Relaxed structures: Ba5Ga5Sn

In Ba5Ga5Sn, every Sn atom was replaced by Al, Si, Ge or Cd. Each began in the structure of Ba5Ga5Sn, and the atoms and the lattice relaxed within its symmetry.

Ba5Ga5Sn (P-6m2), relaxed in N12 (VASP):
{"group": "P-6m2", "cell": {"a": 5.967, "c": 10.716}, "sites": [["Ba", "1e", "2/3", "1/3", 0], ["Ba", "2g", 0, 0, 0.3328], ["Ba", "2h", "1/3", "2/3", 0.2043], ["Ga", "2i", "2/3", "1/3", 0.3262], ["Ga", "3k", 0.0321, 0.516, 0.5], ["Sn", "1a", 0, 0, 0]]}

Ba5Ga5Al (P-6m2), relaxed in PBEsol (GPAW):
{"group": "P-6m2", "cell": {"a": 5.934, "c": 10.846}, "sites": [["Al", "1a", 0, 0, 0], ["Ba", "1e", "2/3", "1/3", 0], ["Ba", "2g", 0, 0, 0.3328], ["Ba", "2h", "1/3", "2/3", 0.2061], ["Ga", "2i", "2/3", "1/3", 0.3225], ["Ga", "3k", 0.0271, 0.5135, 0.5]]}

Ba5Ga5Al (P-6m2), relaxed in N12 (VASP):
{"group": "P-6m2", "cell": {"a": 5.924, "c": 10.716}, "sites": [["Al", "1a", 0, 0, 0], ["Ba", "1e", "2/3", "1/3", 0], ["Ba", "2g", 0, 0, 0.3316], ["Ba", "2h", "1/3", "2/3", 0.2017], ["Ga", "2i", "2/3", "1/3", 0.3251], ["Ga", "3k", 0.0306, 0.5153, 0.5]]}

Ba5Ga5Si (P-6m2), relaxed in PBEsol (GPAW):
{"group": "P-6m2", "cell": {"a": 5.903, "c": 10.589}, "sites": [["Ba", "1e", "2/3", "1/3", 0], ["Ba", "2g", 0, 0, 0.3244], ["Ba", "2h", "1/3", "2/3", 0.2], ["Ga", "2i", "2/3", "1/3", 0.3224], ["Ga", "3k", 0.0304, 0.5152, 0.5], ["Si", "1a", 0, 0, 0]]}

Ba5Ga5Si (P-6m2), relaxed in N12 (VASP):
{"group": "P-6m2", "cell": {"a": 5.86, "c": 10.554}, "sites": [["Ba", "1e", "2/3", "1/3", 0], ["Ba", "2g", 0, 0, 0.325], ["Ba", "2h", "1/3", "2/3", 0.199], ["Ga", "2i", "2/3", "1/3", 0.3221], ["Ga", "3k", 0.0293, 0.5147, 0.5], ["Si", "1a", 0, 0, 0]]}

Ba5Ga5Ge (P-6m2), relaxed in PBEsol (GPAW):
{"group": "P-6m2", "cell": {"a": 5.916, "c": 10.597}, "sites": [["Ba", "1e", "2/3", "1/3", 0], ["Ba", "2g", 0, 0, 0.3252], ["Ba", "2h", "1/3", "2/3", 0.201], ["Ga", "2i", "2/3", "1/3", 0.3229], ["Ga", "3k", 0.0309, 0.5155, 0.5], ["Ge", "1a", 0, 0, 0]]}

Ba5Ga5Ge (P-6m2), relaxed in N12 (VASP):
{"group": "P-6m2", "cell": {"a": 5.896, "c": 10.616}, "sites": [["Ba", "1e", "2/3", "1/3", 0], ["Ba", "2g", 0, 0, 0.3275], ["Ba", "2h", "1/3", "2/3", 0.2021], ["Ga", "2i", "2/3", "1/3", 0.3234], ["Ga", "3k", 0.03, 0.515, 0.5], ["Ge", "1a", 0, 0, 0]]}

Ba5Ga5Cd (P-6m2), relaxed in PBEsol (GPAW):
{"group": "P-6m2", "cell": {"a": 5.932, "c": 10.999}, "sites": [["Ba", "1e", "2/3", "1/3", 0], ["Ba", "2g", 0, 0, 0.3368], ["Ba", "2h", "1/3", "2/3", 0.2139], ["Cd", "1a", 0, 0, 0], ["Ga", "2i", "2/3", "1/3", 0.3203], ["Ga", "3k", 0.0222, 0.5111, 0.5]]}

Ba5Ga5Cd (P-6m2), relaxed in N12 (VASP):
{"group": "P-6m2", "cell": {"a": 5.939, "c": 11.049}, "sites": [["Ba", "1e", "2/3", "1/3", 0], ["Ba", "2g", 0, 0, 0.3383], ["Ba", "2h", "1/3", "2/3", 0.2179], ["Cd", "1a", 0, 0, 0], ["Ga", "2i", "2/3", "1/3", 0.3224], ["Ga", "3k", 0.0223, 0.5112, 0.5]]}
